Computed properties of TiZr2VN4 (P4mm)

This crystal was derived from HfZr2VN4 (P4mm; itself made from HfN by substitution) by replacing Hf by Ti.

Method
PBE: plane-wave DFT (VASP), gave the structure
MACE-MPA-0: machine-learned potential, relaxed for itself

Computing times, on virtual CPUs of a shared server
Method | k-points | One run
PBE (VASP) | 12×12×4 | 2.5 min on 4 CPUs
MACE-MPA-0 | n/a | under 1 s on 1 CPU
One run is the wall time to compute the 8-atom cell from scratch, at fixed geometry with those k-points, plus any analysis of its bands, orbitals and charges, which differs between methods.

A machine-learned potential finds that this structure, once disturbed, distorts and gains at least 6 meV per atom. The density of states is a broadened average over interpolated bands, and can be 20% or more from the value at the Fermi level itself. The spins were started parallel, and another order may lie lower.

Structure
The crystal is tetragonal (P4mm). Its primitive cell in JSON:
{"lattice_angstrom": [[-3.1454, 0.0, 0.0], [0.0, -3.1454, 0.0], [0.0, 0.0, 8.8176]], "species": ["N", "N", "N", "N", "V", "Zr", "Zr", "Ti"], "fractional": [[0.0, 0.0, 0.2589], [0.5, 0.5, 0.4907], [0.0, 0.0, 0.7435], [0.5, 0.5, 0.0069], [0.5, 0.5, 0.26], [0.0, 0.0, 0.0156], [0.5, 0.5, 0.739], [0.0, 0.0, 0.4855]]}

Properties
Property | Method and value
Formation energy (eV/atom) | PBE gives −1.489, MACE-MPA-0 gives −1.517
Spin moment per atom (μB) | PBE gives 0.16
Volume per atom (Å³) | PBE gives 10.91, MACE-MPA-0 gives 10.97
Bulk modulus (GPa) | MACE-MPA-0 gives 230
Density of states at E_F (states/eV per atom) | PBE gives 0.57

It has no band gap in PBE.

Stability
At 0 K, MACE-MPA-0 finds it unstable, with imaginary vibration in a supercell of 32 atoms (down to 60i cm⁻¹).